Relaxed structures: Ga4N3Cl3

A uniaxial stress strained a sheet of Ga4N3Cl3 along a shortest lattice vector. Positive strain is tensile. The atoms and the rest of the lattice relaxed, so that the only stress is the imposed one.

A sheet of Ga4N3Cl3, relaxed in LDA (VASP):
10
Lattice="-1.6132 -8.0403 0 3.2264 0 0 0 0 18.6339" pbc="T T F"
Cl 1.613 -6.547 6.559
Cl 1.613 -1.683 6.62
Ga 0 -0.368 7.544
N 0 -0.467 9.386
N 1.613 -3.146 10.026
Ga 1.613 -6.707 10.141
N 0 -5.847 10.098
Ga 0 -4.019 10.074
Ga 1.613 -1.319 10.132
Cl 1.613 -0.31 12.087

A sheet of Ga4N3Cl3, -2% uniaxial strain along a shortest lattice vector, relaxed in LDA (VASP):
10
Lattice="-1.581 -8.1043 0 3.1619 0 0 0 0 18.6339" pbc="T T F"
Cl 1.581 -6.603 6.549
Cl 1.581 -1.696 6.602
Ga 0 -0.359 7.533
N 0 -0.462 9.373
N 1.581 -3.16 10.04
N 0 -5.886 10.116
Ga 0 -4.065 10.09
Ga 1.581 -1.338 10.127
Ga 1.581 -6.782 10.161
Cl 1.581 -0.304 12.076

A sheet of Ga4N3Cl3, -1% uniaxial strain along a shortest lattice vector, relaxed in LDA (VASP):
10
Lattice="-1.5971 -8.0722 0 3.1942 0 0 0 0 18.6339" pbc="T T F"
Cl 1.597 -6.581 6.55
Cl 1.597 -1.695 6.614
Ga 0 -0.367 7.539
N 0 -0.464 9.38
N 1.597 -3.151 10.034
Ga 1.597 -6.742 10.148
N 0 -5.865 10.104
Ga 0 -4.04 10.082
Ga 1.597 -1.326 10.132
Cl 1.597 -0.304 12.082

A sheet of Ga4N3Cl3, +1% uniaxial strain along a shortest lattice vector, relaxed in LDA (VASP):
10
Lattice="-1.6294 -8.0079 0 3.2587 0 0 0 0 18.6339" pbc="T T F"
Cl 1.629 -6.515 6.565
Cl 1.629 -1.673 6.627
Ga 0 -0.37 7.548
N 0 -0.47 9.392
N 1.629 -3.14 10.019
Ga 1.629 -6.672 10.134
N 0 -5.828 10.091
Ga 0 -3.998 10.066
Ga 1.629 -1.311 10.134
Cl 1.629 -0.313 12.091

A sheet of Ga4N3Cl3, +2% uniaxial strain along a shortest lattice vector, relaxed in LDA (VASP):
10
Lattice="-1.6455 -7.9755 0 3.291 0 0 0 0 18.6339" pbc="T T F"
Cl 1.645 -6.482 6.572
Cl 1.645 -1.662 6.634
Ga 0 -0.372 7.553
N 0 -0.473 9.397
N 1.645 -3.135 10.011
Ga 1.645 -6.637 10.126
N 0 -5.81 10.084
Ga 0 -3.977 10.059
Ga 1.645 -1.303 10.135
Cl 1.645 -0.318 12.096

A sheet of Ga4N3Cl3, +2% uniaxial strain along a shortest lattice vector, other dimensions held, relaxed in LDA (VASP):
10
Lattice="-1.6455 -8.0382 0 3.291 0 0 0 0 18.6339" pbc="T T F"
Cl 1.645 -6.551 6.577
Cl 1.645 -1.669 6.637
Ga 0 -0.379 7.557
N 0 -0.473 9.402
N 1.645 -3.156 10.015
Ga 1.645 -6.686 10.115
N 0 -5.848 10.076
Ga 0 -4.009 10.059
Ga 1.645 -1.318 10.138
Cl 1.645 -0.317 12.09
